Relaxed structures: Hf2CuGe2

Films of Hf2CuGe2 with (010) faces were cut to different thicknesses. Each has the bulk's composition, and bare surfaces. Indices refer to the conventional cell of the ordered crystal (C2/m). The in-plane lattice was held at the bulk's, and all atoms relaxed.

Hf2CuGe2 (C2/m), relaxed in PBEsol:
{"group": "C2/m", "cell": {"a": 10.019, "b": 3.823, "c": 9.608, "beta": 116.86}, "sites": [["Cu", "4i", 0.2047, 0.5, 0.8353], ["Ge", "4i", 0.0338, 0.5, 0.3887], ["Ge", "4i", 0.1467, 0.5, 0.0629], ["Hf", "4i", 0.0115, 0, 0.1767], ["Hf", "4i", 0.1927, 0, 0.6082]]}

The (010) surface of Hf2CuGe2 (C2/m), 3.8 Å film, relaxed in r2SCAN:
20
Lattice="9.663 -0.0147 0 -4.5652 8.998 0 0 0 14.9117" pbc="T T F"
Ge 3.578 0.282 6.227
Ge -0.03 1.802 6.172
Ge 5.128 7.181 6.172
Ge 1.52 8.701 6.227
Cu 7.206 2.136 6.287
Cu -2.109 6.848 6.287
Hf 2.297 2.849 6.886
Hf 2.801 6.134 6.886
Hf -0.787 4.401 7.129
Hf 5.884 4.583 7.129
Hf 8.167 0.084 7.782
Hf -3.069 8.9 7.782
Hf 5.083 1.635 8.026
Hf 0.015 7.348 8.026
Cu 0.174 2.349 8.624
Cu 4.924 6.635 8.624
Ge 7.411 2.682 8.74
Ge 3.802 4.202 8.685
Ge 1.295 4.781 8.685
Ge -2.313 6.301 8.74

The (010) surface of Hf2CuGe2 (C2/m), 3.8 Å film, relaxed in PBEsol:
20
Lattice="9.6084 -0.0012 0 -4.527 8.9383 0 0 0 14.9117" pbc="T T F"
Ge 3.537 0.279 6.227
Ge -0.022 1.754 6.193
Ge 5.104 7.183 6.193
Ge 1.544 8.658 6.227
Cu 7.166 2.104 6.292
Cu -2.085 6.833 6.292
Hf 2.295 2.826 6.917
Hf 2.787 6.111 6.917
Hf -0.772 4.376 7.076
Hf 5.853 4.561 7.076
Hf 8.116 0.092 7.836
Hf -3.035 8.845 7.836
Hf 5.05 1.642 7.994
Hf 0.031 7.295 7.994
Cu 0.179 2.364 8.62
Cu 4.903 6.573 8.62
Ge 7.367 2.714 8.718
Ge 3.808 4.189 8.685
Ge 1.274 4.748 8.685
Ge -2.286 6.224 8.718

The (010) surface of Hf2CuGe2 (C2/m), 5.7 Å film, relaxed in r2SCAN:
30
Lattice="9.663 -0.0147 0 -4.5652 8.998 0 0 0 16.8233" pbc="T T F"
Ge -0.013 1.331 6.155
Ge 5.11 7.653 6.155
Ge 3.611 0.248 6.408
Cu 7.232 1.877 6.378
Cu -2.135 7.107 6.378
Ge 1.487 8.735 6.408
Hf -0.801 4.114 6.524
Hf 5.898 4.869 6.524
Hf 2.29 2.72 6.851
Hf 2.808 6.263 6.851
Hf 1.689 0.058 8.412
Hf 4.933 1.624 8.412
Cu -0.036 2.323 8.412
Ge 7.214 3.088 8.412
Ge 4.007 4.238 8.412
Ge 1.091 4.745 8.412
Ge -2.117 5.895 8.412
Cu 5.134 6.66 8.412
Hf 0.165 7.359 8.412
Hf 3.409 8.925 8.412
Hf 2.29 2.72 9.972
Hf 2.808 6.263 9.972
Hf -0.801 4.114 10.299
Hf 5.898 4.869 10.299
Ge 3.611 0.248 10.415
Cu 7.232 1.877 10.445
Cu -2.135 7.107 10.445
Ge 1.487 8.735 10.415
Ge -0.013 1.331 10.668
Ge 5.11 7.653 10.668

The (010) surface of Hf2CuGe2 (C2/m), 5.7 Å film, relaxed in PBEsol:
30
Lattice="9.6084 -0.0012 0 -4.527 8.9383 0 0 0 16.8233" pbc="T T F"
Ge -0.022 1.33 6.165
Ge 5.104 7.607 6.165
Ge 3.581 0.244 6.424
Cu 7.178 1.897 6.385
Cu -2.096 7.04 6.385
Ge 1.501 8.693 6.424
Hf -0.784 4.123 6.532
Hf 5.865 4.814 6.532
Hf 2.28 2.701 6.868
Hf 2.801 6.236 6.868
Hf 1.672 0.058 8.412
Hf 4.906 1.634 8.412
Cu -0.029 2.317 8.412
Ge 7.187 3.09 8.412
Ge 3.977 4.222 8.412
Ge 1.105 4.715 8.412
Ge -2.105 5.847 8.412
Cu 5.11 6.621 8.412
Hf 0.175 7.303 8.412
Hf 3.41 8.879 8.412
Hf 2.28 2.701 9.955
Hf 2.801 6.236 9.955
Hf -0.784 4.123 10.292
Hf 5.865 4.814 10.292
Ge 3.581 0.244 10.4
Cu 7.178 1.897 10.439
Cu -2.096 7.04 10.439
Ge 1.501 8.693 10.4
Ge -0.022 1.33 10.659
Ge 5.104 7.607 10.659

The (010) surface of Hf2CuGe2 (C2/m), 7.6 Å film, relaxed in r2SCAN:
40
Lattice="9.663 -0.0147 0 -4.5652 8.998 0 0 0 18.735" pbc="T T F"
Ge 3.61 0.265 6.338
Ge -0.052 1.612 6.302
Ge 5.15 7.372 6.302
Ge 1.488 8.719 6.338
Cu 7.188 1.979 6.354
Cu -2.091 7.004 6.354
Hf -0.611 4.425 6.59
Hf 5.708 4.559 6.59
Hf 2.348 2.815 6.736
Hf 2.749 6.168 6.736
Hf 1.61 0.072 8.175
Hf 3.488 8.912 8.175
Hf 5.01 1.692 8.33
Hf 0.088 7.292 8.33
Ge 7.403 3.203 8.397
Ge -2.306 5.78 8.397
Cu 0.178 2.64 8.501
Ge 3.834 4.185 8.539
Ge 1.264 4.798 8.539
Cu 4.92 6.344 8.501
Ge 3.546 0.299 10.196
Cu 7.202 1.845 10.234
Cu -2.105 7.139 10.234
Ge 1.551 8.684 10.196
Ge -0.023 1.281 10.338
Ge 5.121 7.703 10.338
Hf 2.371 2.793 10.405
Hf 2.727 6.191 10.405
Hf 5.771 4.413 10.56
Hf -0.673 4.571 10.56
Hf 5.032 1.669 11.999
Hf 0.066 7.314 11.999
Hf 7.991 0.06 12.145
Hf -2.893 8.924 12.145
Cu 0.192 2.505 12.381
Ge 7.433 2.873 12.433
Ge 3.771 4.22 12.397
Ge 1.327 4.764 12.397
Ge -2.335 6.111 12.433
Cu 4.906 6.478 12.381

The (010) surface of Hf2CuGe2 (C2/m), 7.6 Å film, relaxed in PBEsol:
40
Lattice="9.6084 -0.0012 0 -4.527 8.9383 0 0 0 18.735" pbc="T T F"
Ge -0.052 1.592 6.311
Ge 5.134 7.345 6.311
Ge 3.577 0.276 6.356
Cu 7.143 1.958 6.365
Cu -2.061 6.979 6.365
Ge 1.504 8.661 6.356
Hf -0.587 4.418 6.609
Hf 5.669 4.519 6.609
Hf 2.345 2.806 6.77
Hf 2.737 6.131 6.77
Hf 1.595 0.073 8.195
Hf 3.487 8.864 8.195
Hf 4.985 1.7 8.32
Hf 0.096 7.237 8.32
Ge 7.374 3.189 8.388
Ge -2.293 5.748 8.388
Cu 0.186 2.616 8.502
Cu 4.895 6.321 8.502
Ge 3.816 4.171 8.565
Ge 1.266 4.767 8.565
Ge 3.529 0.297 10.17
Cu 7.159 1.852 10.233
Cu -2.077 7.085 10.233
Ge 1.552 8.64 10.17
Ge -0.029 1.279 10.347
Ge 5.111 7.658 10.347
Hf 2.36 2.768 10.415
Hf 2.722 6.169 10.415
Hf 5.75 4.395 10.54
Hf -0.669 4.542 10.54
Hf 5 1.662 11.965
Hf 0.081 7.275 11.965
Hf 7.932 0.05 12.126
Hf -2.851 8.888 12.126
Cu 0.202 2.51 12.37
Ge 7.397 2.876 12.424
Ge 3.768 4.192 12.379
Ge 1.314 4.745 12.379
Ge -2.316 6.061 12.424
Cu 4.879 6.427 12.37
